Relaxed structures: RuCuAl4

Films of RuCuAl4 with (100) faces were cut to different thicknesses. Each has the bulk's composition, and bare surfaces. Indices refer to the conventional cell of the ordered crystal (P4/nmm). On the cubic axes of the simpler crystal in which Cu and Ru aren't told apart, (100) is of the type {110}. The in-plane lattice was held at the bulk's, and all atoms relaxed.

The (100) surface of RuCuAl4 (P4/nmm), 4.1 Å film, relaxed in PBE:
12
Lattice="4.135 0 0 0 11.6356 0 0 0 15.0675" pbc="T T F"
Al 3.101 2.933 6.442
Ru 1.034 1.515 6.515
Al 3.101 5.703 6.457
Cu 1.034 7.113 6.459
Al 3.101 0.081 6.706
Al 3.101 8.469 6.821
Al 1.034 3.167 8.246
Al 1.034 11.554 8.361
Cu 3.101 4.522 8.609
Al 1.034 5.932 8.611
Al 1.034 8.703 8.626
Ru 3.101 10.121 8.552

The (100) surface of RuCuAl4 (P4/nmm), 6.2 Å film, relaxed in PBE:
18
Lattice="4.135 0 0 0 11.6356 0 0 0 17.135" pbc="T T F"
Ru 1.034 1.546 6.416
Al 3.101 2.963 6.543
Al 3.101 5.737 6.478
Cu 1.034 7.16 6.52
Al 3.101 8.534 6.715
Al 3.101 0.22 6.777
Al 1.034 0.122 8.568
Al 1.034 2.789 8.568
Cu 3.101 4.395 8.568
Al 1.034 5.776 8.568
Al 1.034 8.753 8.568
Ru 3.101 10.159 8.568
Al 3.101 0.22 10.358
Al 3.101 8.534 10.42
Al 3.101 2.963 10.592
Cu 1.034 7.16 10.615
Ru 1.034 1.546 10.719
Al 3.101 5.737 10.657

The (100) surface of RuCuAl4 (P4/nmm), 8.3 Å film, relaxed in PBE:
24
Lattice="4.135 0 0 0 11.6356 0 0 0 19.2025" pbc="T T F"
Ru 1.034 1.951 5.969
Al 3.101 0.669 6.447
Al 3.101 3.4 6.445
Al 3.101 6.115 7.095
Cu 1.034 7.475 7.547
Al 3.101 8.849 7.6
Al 1.034 0.234 7.818
Al 1.034 2.787 8.304
Al 1.034 5.429 8.819
Ru 3.101 10.955 8.802
Cu 3.101 4.15 8.902
Al 1.034 9.664 9.231
Al 3.101 1.972 9.971
Cu 1.034 7.485 10.3
Ru 1.034 0.68 10.4
Al 3.101 6.206 10.384
Al 3.101 8.849 10.898
Al 3.101 11.402 11.385
Al 1.034 2.787 11.603
Cu 3.101 4.161 11.655
Al 1.034 5.521 12.107
Al 1.034 8.235 12.758
Al 1.034 10.966 12.755
Ru 3.101 9.684 13.233
